Relaxed structures: Hf5S4Se4Te2

In Hf5S4Se4Te2, one Se atom in 8 (site 3 of 4) was replaced by Sb or Bi. All runs used one cell of 30 atoms, in which the atoms and the lattice relaxed.

Hf5S4Se4Te2 (Cm), relaxed in r2SCAN+D3(BJ):
{"group": "Cm", "cell": {"a": 32.354, "b": 3.748, "c": 6.366, "beta": 91.06}, "sites": [["Hf", "2a", 0.0011, 0, 0.0032], ["Hf", "2a", 0.101, 0.5, 0.9895], ["Hf", "2a", 0.197, 0, 0.9809], ["Hf", "2a", 0.3009, 0.5, 0.9986], ["Hf", "2a", 0.4, 0, 0.0043], ["S", "2a", 0.1335, 0, 0.2069], ["S", "2a", 0.1646, 0.5, 0.7623], ["S", "2a", 0.3683, 0.5, 0.7912], ["S", "2a", 0.4658, 0, 0.7964], ["Se", "2a", 0.0371, 0.5, 0.2459], ["Se", "2a", 0.0648, 0, 0.7461], ["Se", "2a", 0.2323, 0.5, 0.225], ["Se", "2a", 0.3324, 0, 0.2452], ["Te", "2a", 0.266, 0, 0.7028], ["Te", "2a", 0.4353, 0.5, 0.3018]]}

Hf5S4Se4Te2 (Cm), relaxed in rVV10:
{"group": "Cm", "cell": {"a": 32.7, "b": 3.785, "c": 6.339, "beta": 90.87}, "sites": [["Hf", "2a", 0.0012, 0, 0.0001], ["Hf", "2a", 0.101, 0.5, 0.9901], ["Hf", "2a", 0.1967, 0, 0.9821], ["Hf", "2a", 0.301, 0.5, 0.0011], ["Hf", "2a", 0.4, 0, 0.0005], ["S", "2a", 0.1332, 0, 0.2121], ["S", "2a", 0.1648, 0.5, 0.759], ["S", "2a", 0.3681, 0.5, 0.786], ["S", "2a", 0.466, 0, 0.79], ["Se", "2a", 0.0368, 0.5, 0.2509], ["Se", "2a", 0.0651, 0, 0.7387], ["Se", "2a", 0.232, 0.5, 0.2323], ["Se", "2a", 0.3327, 0, 0.2521], ["Te", "2a", 0.2661, 0, 0.6994], ["Te", "2a", 0.4352, 0.5, 0.3055]]}

Sb substituting for Se (site 3 of 4) in Hf5S4Se4Te2 (Cm), 1 in 8, relaxed in r2SCAN+D3(BJ):
30
Lattice="0.0517 -3.7423 6.2892 -0.0519 -3.7458 -6.2912 16.2826 1.8725 0.1354" pbc="T T T"
S 11.949 -1.865 -4.835
Sb 8.579 -3.746 -4.486
Te 2.079 -3.746 -4.428
Te 7.66 -1.882 -1.794
Se 14.136 -1.866 -1.504
S 10.914 -3.744 -1.374
S 1.087 -5.612 -1.346
S 4.302 -3.744 -1.349
S 1.088 -1.876 -1.344
S 10.895 0.001 -1.341
Hf 3.247 -5.615 -0.027
Hf 9.917 -5.598 0.033
Hf 3.244 -1.872 -0.026
Hf 9.915 -1.889 0.034
Hf 6.416 0 0.011
Hf 6.462 -3.744 0.053
Hf 13.007 -3.742 0.057
Hf 16.247 -1.873 0.104
Hf 13.013 -0.001 0.066
Se 8.689 -3.744 1.537
S 12.001 -1.88 1.457
Se 5.416 -5.61 1.57
Se 5.417 -1.878 1.57
Se 15.131 -3.746 1.66
Se 15.126 0.003 1.666
Te 2.13 -3.744 1.867
Te 7.713 -1.858 4.496
Se 14.189 -1.875 4.783
S 4.313 -3.742 4.926
Hf 16.291 -1.868 6.39

Sb substituting for Se (site 3 of 4) in Hf5S4Se4Te2 (Cm), 1 in 8, relaxed in rVV10:
30
Lattice="0.0281 -3.7817 6.3126 -0.0284 -3.7841 -6.314 16.4531 1.8921 0.0736" pbc="T T T"
S 12.113 -1.884 -4.895
Sb 8.717 -3.784 -4.514
Te 2.121 -3.785 -4.424
Te 7.724 -1.896 -1.834
Se 14.282 -1.885 -1.61
S 1.097 -5.67 -1.375
S 4.343 -3.783 -1.374
S 11.018 -3.782 -1.449
S 1.099 -1.895 -1.373
S 11.002 0.001 -1.415
Hf 3.278 -5.673 -0.039
Hf 10.03 -5.656 -0.01
Hf 6.529 -3.783 0.049
Hf 13.141 -3.78 -0.007
Hf 3.273 -1.892 -0.037
Hf 10.027 -1.908 -0.01
Hf 16.416 -1.893 0.027
Hf 6.476 -0.001 0.007
Hf 13.151 -0.002 -0.001
S 12.142 -1.899 1.42
Se 8.797 -3.783 1.541
Se 5.469 -5.668 1.602
Se 15.292 -3.785 1.626
Se 5.471 -1.898 1.602
Se 15.287 0.003 1.63
Te 2.147 -3.783 1.895
Te 7.753 -1.884 4.48
Se 14.312 -1.894 4.7
S 4.33 -3.781 4.922
Hf 16.434 -1.887 6.337

Bi substituting for Se (site 3 of 4) in Hf5S4Se4Te2 (Cm), 1 in 8, relaxed in r2SCAN+D3(BJ):
30
Lattice="0.0338 -3.7418 6.3488 -0.034 -3.7439 -6.3501 16.2887 1.8718 0.0899" pbc="T T T"
S 11.977 -1.864 -4.955
Te 2.09 -3.745 -4.473
Bi 8.621 -3.744 -4.476
Te 7.641 -1.871 -1.806
Se 14.152 -1.866 -1.561
S 10.923 -3.742 -1.436
S 10.896 0 -1.395
S 1.089 -5.609 -1.343
S 4.292 -3.743 -1.344
S 1.091 -1.876 -1.342
Hf 3.243 -5.612 -0.011
Hf 9.934 -5.583 -0.034
Hf 6.46 -3.743 0.04
Hf 13.027 -3.74 0.004
Hf 3.24 -1.874 -0.009
Hf 9.931 -1.902 -0.033
Hf 6.392 0 -0.01
Hf 13.025 -0.002 0.004
Hf 16.258 -1.872 0.06
S 12.011 -1.879 1.396
Se 8.711 -3.743 1.509
Se 5.422 -5.607 1.571
Se 15.133 -3.746 1.616
Se 5.423 -1.879 1.572
Se 15.125 0.003 1.618
Te 2.122 -3.743 1.883
Te 7.675 -1.87 4.544
Se 14.187 -1.874 4.785
S 4.277 -3.741 4.988
Hf 16.283 -1.869 6.406

Bi substituting for Se (site 3 of 4) in Hf5S4Se4Te2 (Cm), 1 in 8, relaxed in rVV10:
30
Lattice="0.0101 -3.783 6.3577 -0.0104 -3.7852 -6.359 16.4632 1.8926 0.0285" pbc="T T T"
S 12.145 -1.886 -4.998
Te 2.133 -3.786 -4.46
Bi 8.758 -3.786 -4.486
Te 7.71 -1.886 -1.843
Se 14.299 -1.887 -1.664
S 11.033 -3.783 -1.508
S 11.005 0.001 -1.463
S 1.098 -5.671 -1.375
S 4.336 -3.784 -1.371
S 1.1 -1.897 -1.374
Hf 10.053 -5.641 -0.077
Hf 13.169 -3.78 -0.054
Hf 10.049 -1.925 -0.076
Hf 13.169 -0.002 -0.059
Hf 3.271 -5.672 -0.026
Hf 6.527 -3.784 0.036
Hf 3.267 -1.895 -0.025
Hf 16.433 -1.893 -0.018
Hf 6.444 -0.001 -0.019
S 12.157 -1.898 1.363
Se 8.82 -3.784 1.512
Se 5.475 -5.669 1.599
Se 15.302 -3.787 1.582
Se 5.477 -1.9 1.598
Se 15.292 0.003 1.583
Te 2.141 -3.784 1.906
Te 7.72 -1.896 4.516
Se 14.312 -1.894 4.691
S 4.292 -3.783 4.966
Hf 16.431 -1.889 6.337
